Relaxed structures: SrBi2O4

In SrBi2O4, one Bi atom in 8 (site 2 of 2) was replaced by Mg or Zr. All runs used one cell of 28 atoms, in which the atoms and the lattice relaxed.

Mg substituting for Bi (site 2 of 2) in SrBi2O4 (C2/m), 1 in 8, spin-polarized, relaxed in r2SCAN+D3(BJ):
28
Lattice="-0.6285 -4.2821 6.0665 0.6344 -4.2817 -6.066 9.2793 2.1346 -0.0851" pbc="T T T"
O 2.121 -4.249 -5.122
Bi 8.091 -2.172 -4.966
Sr 4.842 -4.256 -4.539
O 3.614 -2.147 -3.643
O 6.805 -4.339 -2.737
Bi 8.092 -0.053 -1.719
Sr 4.972 -2.025 -1.562
Bi 1.88 -4.281 -1.245
Mg 8.088 -4.285 -1.186
O 7.834 -2.245 -1.051
O 3.902 -4.36 -1.043
O 3.74 0.158 -0.905
O 0.998 -6.412 -0.66
O 1.798 -2.15 -0.506
O 7.642 -0.014 0.327
O 7.364 -4.291 0.67
O 5.41 -2.061 0.837
O 5.458 -6.513 0.857
O 1.668 -4.339 0.895
Bi 7.411 -2.13 1.096
Sr 4.366 -4.309 1.435
Bi 1.112 -6.392 1.6
Bi 1.247 -2.181 1.578
O 3.056 -2.138 2.469
O 5.578 -4.319 3.587
Sr 4.538 -2.185 4.46
Bi 1.115 -4.258 4.868
O 7.252 -2.064 5.02

Mg substituting for Bi (site 2 of 2) in SrBi2O4 (C2/m), 1 in 8, spin-polarized, relaxed in rVV10:
28
Lattice="-0.597 -4.34 6.063 0.5973 -4.3566 -6.0751 9.3795 2.1737 -0.0192" pbc="T T T"
O 2.049 -4.314 -5.113
Bi 8.13 -2.22 -4.88
Sr 4.844 -4.33 -4.47
O 3.602 -2.196 -3.577
O 6.936 -4.548 -2.75
Bi 8.185 -0.081 -1.705
Sr 5.033 -2.042 -1.535
Bi 1.945 -4.347 -1.303
Mg 8.175 -4.327 -1.167
O 4.004 -4.406 -1.039
O 7.847 -2.274 -1.024
O 3.807 0.156 -0.85
O 0.996 -6.486 -0.735
O 1.751 -2.175 -0.555
O 7.804 -0.009 0.411
O 7.616 -4.346 0.784
O 5.491 -6.591 0.911
O 1.703 -4.395 0.894
O 5.404 -2.121 0.883
Bi 7.433 -2.123 1.209
Sr 4.348 -4.376 1.481
Bi 1.098 -6.471 1.6
Bi 1.218 -2.213 1.584
O 3.045 -2.145 2.549
O 5.659 -4.36 3.591
Sr 4.642 -2.203 4.484
Bi 1.186 -4.293 4.835
O 7.368 -2.083 5.051

Zr substituting for Bi (site 2 of 2) in SrBi2O4 (C2/m), 1 in 8, spin-polarized, relaxed in r2SCAN+D3(BJ):
28
Lattice="-0.5707 -4.4032 6.0468 0.3865 -4.3393 -6.0164 9.2974 2.3875 0.1441" pbc="T T T"
O 1.576 -4.387 -5.027
Bi 7.816 -2.036 -4.71
Sr 4.529 -4.195 -4.274
O 6.806 -4.662 -2.88
O 2.987 -2.58 -2.919
Bi 8.059 -0.028 -1.538
Sr 4.916 -1.731 -1.446
O 0.451 -6.73 -1.261
Bi 2.242 -4.02 -1.345
O 7.537 -2.166 -1.248
Zr 7.791 -4.191 -1.142
O 4.245 -4.191 -1.006
O 3.616 0.337 -0.734
O 2.143 -2.181 -0.264
O 7.646 0.058 0.537
O 7.104 -4.263 0.762
O 5.359 -1.829 0.919
O 5.184 -6.498 1.207
O 2.001 -4.389 1.153
Bi 1.116 -6.384 1.53
Sr 4.508 -4.058 1.461
Bi 1.303 -2.283 1.734
Bi 7.224 -1.705 1.665
O 3.024 -1.905 2.739
O 5.646 -4.188 3.669
Sr 4.529 -2.219 4.685
Bi 1.069 -4.475 4.953
O 7.161 -2.068 5.222

Zr substituting for Bi (site 2 of 2) in SrBi2O4 (C2/m), 1 in 8, spin-polarized, relaxed in rVV10:
28
Lattice="-0.5385 -4.4161 6.1384 0.403 -4.3856 -6.1284 9.3654 2.351 0.1705" pbc="T T T"
O 1.531 -4.416 -5.069
Bi 7.92 -2.113 -4.761
Sr 4.602 -4.263 -4.34
O 3.054 -2.634 -2.996
O 6.816 -4.769 -2.892
Bi 8.142 -0.051 -1.555
O 0.508 -6.706 -1.507
Sr 4.961 -1.773 -1.464
O 7.584 -2.23 -1.381
Bi 2.25 -4.118 -1.342
Zr 7.899 -4.247 -1.195
O 4.3 -4.246 -0.99
O 3.66 0.32 -0.697
O 2.083 -2.211 -0.29
O 7.855 -0.019 0.615
O 7.335 -4.279 0.79
O 5.418 -1.88 0.912
O 2.032 -4.487 1.141
O 5.28 -6.561 1.203
Sr 4.557 -4.129 1.49
Bi 1.06 -6.443 1.66
Bi 1.296 -2.323 1.799
Bi 7.287 -1.795 1.757
O 3.079 -1.943 2.792
O 5.72 -4.198 3.706
Sr 4.605 -2.229 4.76
Bi 1.103 -4.478 5.06
O 7.282 -2.091 5.323
